Relaxed structures: LaOF

Films of LaOF with (0001) faces were cut to different thicknesses. Each has the bulk's composition, and bare surfaces. The in-plane lattice was held at the bulk's, and all atoms relaxed.

LaOF (R-3m), relaxed in r2SCAN (our DFT code):
{"group": "R-3m", "cell": {"a": 4.049, "c": 20.22}, "sites": [["F", "6c", 0, 0, 0.1294], ["La", "6c", 0, 0, 0.2581], ["O", "6c", 0, 0, 0.3772]]}

LaOF (R-3m), relaxed in PBEsol+D3(BJ) (SIESTA):
{"group": "R-3m", "cell": {"a": 4.001, "c": 19.97}, "sites": [["F", "6c", 0, 0, 0.1292], ["La", "6c", 0, 0, 0.2578], ["O", "6c", 0, 0, 0.3772]]}

The (0001) surface of LaOF (R-3m), 6.7 Å film, relaxed in r2SCAN (our DFT code):
6
Lattice="4.0488 0 0 -2.0244 3.5064 0 0 0 17.9408" pbc="T T F"
O 0 2.338 6.603
La 2.024 1.169 7.163
F 0 0 8.297
F 2.024 1.169 9.644
La 0 0 10.778
O 0 2.338 11.338

The (0001) surface of LaOF (R-3m), 6.7 Å film, relaxed in PBEsol (our DFT code):
6
Lattice="4.0133 0 0 -2.0066 3.4756 0 0 0 17.9408" pbc="T T F"
O 0 2.317 6.617
La 2.007 1.159 7.178
F 0 0 8.3
F 2.007 1.159 9.641
La 0 0 10.763
O 0 2.317 11.323

The (0001) surface of LaOF (R-3m), 6.7 Å film, relaxed in PBEsol+D3(BJ) (SIESTA):
6
Lattice="4.0011 0 0 -2.0005 3.465 0 0 0 17.9408" pbc="T T F"
O 0 2.31 6.585
La 2.001 1.155 7.171
F 0 0 8.295
F 2.001 1.155 9.646
La 0 0 10.77
O 0 2.31 11.356

The (0001) surface of LaOF (R-3m), 13.4 Å film, relaxed in r2SCAN (our DFT code):
12
Lattice="4.0488 0 0 -2.0244 3.5064 0 0 0 24.6299" pbc="T T F"
O 0 2.338 6.572
La 2.024 1.169 7.135
F 0 0 8.244
F 2.024 1.169 9.669
La 0 0 10.79
O 0 2.338 11.42
O 0 0 13.21
La 0 2.338 13.84
F 2.024 1.169 14.961
F 0 2.338 16.386
La 2.024 1.169 17.495
O 0 0 18.058

The (0001) surface of LaOF (R-3m), 13.4 Å film, relaxed in PBEsol (our DFT code):
12
Lattice="4.0133 0 0 -2.0066 3.4756 0 0 0 24.6299" pbc="T T F"
O 0 2.317 6.613
La 2.007 1.159 7.177
F 0 0 8.273
F 2.007 1.159 9.695
La 0 0 10.804
O 0 2.317 11.433
O 0 0 13.197
La 0 2.317 13.826
F 2.007 1.159 14.935
F 0 2.317 16.357
La 2.007 1.159 17.453
O 0 0 18.016

The (0001) surface of LaOF (R-3m), 13.4 Å film, relaxed in PBEsol+D3(BJ) (SIESTA):
12
Lattice="4.0011 0 0 -2.0005 3.465 0 0 0 24.6299" pbc="T T F"
O 0 2.31 6.596
La 2.001 1.155 7.181
F 0 0 8.279
F 2.001 1.155 9.698
La 0 0 10.801
O 0 2.31 11.435
O 0 0 13.195
La 0 2.31 13.829
F 2.001 1.155 14.932
F 0 2.31 16.351
La 2.001 1.155 17.448
O 0 0 18.034

The (0001) surface of LaOF (R-3m), 20.1 Å film, relaxed in r2SCAN (our DFT code):
18
Lattice="4.0488 0 0 -2.0244 3.5064 0 0 0 31.3191" pbc="T T F"
O 0 2.338 6.548
La 2.024 1.169 7.11
F 0 0 8.219
F 2.024 1.169 9.643
La 0 0 10.765
O 0 2.338 11.396
O 0 0 13.179
La 0 2.338 13.81
F 2.024 1.169 14.906
F 0 2.338 16.413
La 2.024 1.169 17.509
O 0 0 18.14
O 2.024 1.169 19.923
La 0 0 20.554
F 0 2.338 21.676
F 0 0 23.1
La 0 2.338 24.209
O 2.024 1.169 24.771

The (0001) surface of LaOF (R-3m), 20.1 Å film, relaxed in PBEsol (our DFT code):
18
Lattice="4.0133 0 0 -2.0066 3.4756 0 0 0 31.3191" pbc="T T F"
O 0 2.317 6.614
La 2.007 1.159 7.177
F 0 0 8.273
F 2.007 1.159 9.696
La 0 0 10.804
O 0 2.317 11.435
O 0 0 13.192
La 0 2.317 13.822
F 2.007 1.159 14.904
F 0 2.317 16.415
La 2.007 1.159 17.497
O 0 0 18.127
O 2.007 1.159 19.884
La 0 0 20.515
F 0 2.317 21.623
F 0 0 23.046
La 0 2.317 24.142
O 2.007 1.159 24.705

The (0001) surface of LaOF (R-3m), 20.1 Å film, relaxed in PBEsol+D3(BJ) (SIESTA):
18
Lattice="4.0011 0 0 -2.0005 3.465 0 0 0 31.3191" pbc="T T F"
O 0 2.31 6.611
La 2.001 1.155 7.197
F 0 0 8.293
F 2.001 1.155 9.713
La 0 0 10.816
O 0 2.31 11.45
O 0 0 13.206
La 0 2.31 13.839
F 2.001 1.155 14.912
F 0 2.31 16.407
La 2.001 1.155 17.48
O 0 0 18.113
O 2.001 1.155 19.869
La 0 0 20.503
F 0 2.31 21.606
F 0 0 23.026
La 0 2.31 24.122
O 2.001 1.155 24.708
